Magnetic moments of Na14MnNiO9 (P3)

The starting structure is that of Na14Mn2O9 (P3), with the Mn on one of its sites replaced by Ni.

Method
VASP relaxed the atoms and the lattice in PBE+U, with PBE PAW potentials (O, Na_pv, Mn_pv, Ni_pv), a 520 eV cutoff, Gaussian smearing of 0.05 eV, U = 3.9 eV on Mn d, U = 6.2 eV on Ni d and 4×4×3 k-points along the computed cell's own vectors. r2SCAN was run once at that geometry, with no U, from the same starting spins. The spins are collinear and spin–orbit coupling is left out, so no moment has an orbital part. An atom's moment is the part within a sphere round it, so the atoms' moments needn't add up to the cell's. In a test, such moments on V to Ni lay typically 0.2 to 0.4 μB from measured ordered moments. In a test, a search of spin orders like the one below ended with antiparallel spins for three in four known antiferromagnets, and with parallel ones for seven in eight ferromagnets.

Computing times, on virtual CPUs of a shared Intel Xeon server
Method | k-points | Work | Runs | Total CPU time
PBE+U (VASP) | 4×4×3 | 1 cell of 25 atoms, relaxed | 10 | 9.9 h
r2SCAN (VASP) | 4×4×3 | 1 cell of 25 atoms, fixed geometry | 1 | 2.6 h
A total includes any relaxation, mostly from another method's geometry, and further runs for band edges, spin states, other properties or references, whose cells and meshes can differ.

The PBE+U formation energy is against the pure elements, each relaxed by the same method but with no U on Mn or Ni. It includes the fitted corrections of Wang et al. (2021) that the Materials Project uses: −0.687 eV for each O, −1.668 eV for each Mn and −2.541 eV for each Ni. In a test on known compounds, such values lay typically 0.05 eV per atom from measured enthalpies, and over 0.18 in one case of ten. It doesn't show whether the crystal is stable against other compounds.

Results
Property | Method and value
Net spin moment of the 25-atom cell | PBE+U gives 7.00 μB, r2SCAN gives 7.00 μB
Formation energy | PBE+U gives −1.490 eV/atom
Volume | PBE+U gives 14.60 Å³ per atom

In PBE+U the state given has parallel spins, and a gap at the computed k-points. Its spins started with sizes of 5 μB on Mn and 3 μB on Ni. The crystal was first relaxed from a start with parallel spins, and one other pattern of signs was then tried at that geometry. The first state was taken further. The other had antiparallel spins that don't cancel, with a net moment of 3.00 μB for this cell, and lay within 1 meV per atom of Mn or Ni of it, above or below. So small a difference leaves the true order open. While the symmetry was kept, the lowest of these states had partly filled d levels and no gap. So it was relaxed again with no symmetry, which lets the d orbitals fill otherwise. That lowered it by 42 meV per atom, and gave the structure and values here. The orders weren't compared again. Any distortions of under 0.02 Å were then averaged out.

Structure
The crystal is trigonal (P3). Its 25-atom cell in POSCAR format:
Na14MnNiO9
1.0
6.685 0 0
-3.3425 5.7893 0
0 0 9.4292
O Na Mn Ni
9 14 1 1
Direct
0.3329 0.6663 0.0369
0.6662 0.333 0.9571
0.9996 0.9996 0.9986
0.9391 0.6347 0.6623
0.3645 0.3041 0.6623
0.6951 0.0601 0.6623
0.0516 0.3563 0.337
0.6429 0.695 0.337
0.3043 0.9477 0.337
0.9996 0.9996 0.252
0.9996 0.9996 0.7484
0.0642 0.3755 0.5925
0.6237 0.6883 0.5925
0.3109 0.935 0.5925
0.9315 0.6212 0.4091
0.378 0.3099 0.4091
0.6893 0.0677 0.4091
0.6805 0.6403 0.0901
0.3589 0.0399 0.0901
0.9593 0.3187 0.0901
0.3245 0.3618 0.906
0.6374 0.9623 0.906
0.0369 0.6748 0.906
0.3329 0.6663 0.2609
0.6662 0.333 0.7381

Spin moments in μB, in the same order of atoms:
PBE+U: 0.03 0.04 0.00 0.03 0.03 0.03 0.04 0.04 0.04 0.00 0.00 0.00 0.00 0.00 0.00 0.00 0.00 0.00 0.00 0.00 0.00 0.00 0.00 4.51 1.78
r2SCAN: 0.06 0.06 0.00 0.07 0.06 0.07 0.06 0.06 0.06 0.00 0.00 0.00 0.00 0.00 0.00 0.00 0.00 0.00 0.00 0.00 0.00 0.00 0.00 4.38 1.64